Tetragonal Ti3MnPd4 from first principles

The starting structure is a calculated one, made by putting other elements into a structure from the Materials Project or the Crystallography Open Database and relaxing it with the learned potential PET-OMat.

The DFT code relaxed the cell in PBEsol, with the DFT code's soft PAW datasets, plane waves to 420 eV, Gaussian smearing of 0.1 eV. That geometry also served for the hybrid HSE06. A copy was also relaxed with the machine-learned potential PET-OMat-S.

Computing times, on virtual CPUs of a shared AMD EPYC server
Method | k-points | One run
PBEsol | 11×11×3 | 28 s on 1 CPU
r2SCAN | 11×11×3 | 21 s on 1 CPU
HSE06 | 10×10×3 | 40 s on 6 CPUs
HISS | 10×10×3 | 46 s on 6 CPUs
PET-OMat-S | n/a | under 1 s on 1 CPU
PBEsol+DMFT (w2dynamics) | 12×12×4 | not given
One run is the wall time to compute the 8-atom cell from scratch, at fixed geometry with those k-points, plus any analysis of its bands, orbitals and charges, which differs between methods. DMFT's k-points and times are for primitive cells, which can have fewer atoms, and one run covers its bands and all the iterations of its loop.

The properties listed below are for a state with no moment on Mn. The formation energy's elemental references include antiferromagnetic fcc Mn. HSE06 tends to make a metal's bands too wide and its moments too large, so a GGA is often nearer to measurement. The density of states is a broadened average over interpolated bands, and can be 20% or more from the value at the Fermi level itself.

Property | PBEsol | HSE06 | PET-OMat-S
Formation energy (eV/atom) | −0.539 | n/a | −0.534
Volume per atom (Å³) | 14.40 | n/a | 15.06
Bulk modulus (GPa) | 186 | n/a | 156
Density of states at E_F (states/eV per atom) | 0.66 | 0.40 | n/a

It has no band gap in PBEsol. It has none in HSE06 or HISS either. Dynamical mean-field theory (PBEsol+DMFT in w2dynamics; U = 6 eV and J = 0.76 eV on Mn d; U = 5.1 eV and J = 0.7 eV on Pd d; U = 3.7 eV and J = 0.57 eV on Ti d) describes the paramagnet at 600 K. Such results depend on U and J. The paramagnet is a Fermi liquid. It has a mass enhancement of 1.2 and no large unscreened d moment.

At 0 K, PBEsol finds no imaginary vibration at the zone centre, though PET-OMat-S finds it unstable, with imaginary vibration in a supercell of 32 atoms (down to 47i cm⁻¹).

The crystal is tetragonal (P4/mmm). Its primitive cell in JSON:
{"lattice_angstrom": [[3.0863, 0.0, 0.0], [0.0, 3.0863, 0.0], [0.0, 0.0, 12.0959]], "species": ["Ti", "Ti", "Ti", "Mn", "Pd", "Pd", "Pd", "Pd"], "fractional": [[0.0, 0.0, 0.0], [0.5, 0.5, 0.383], [0.5, 0.5, 0.617], [0.0, 0.0, 0.5], [0.0, 0.0, 0.2642], [0.0, 0.0, 0.7358], [0.5, 0.5, 0.1174], [0.5, 0.5, 0.8826]]}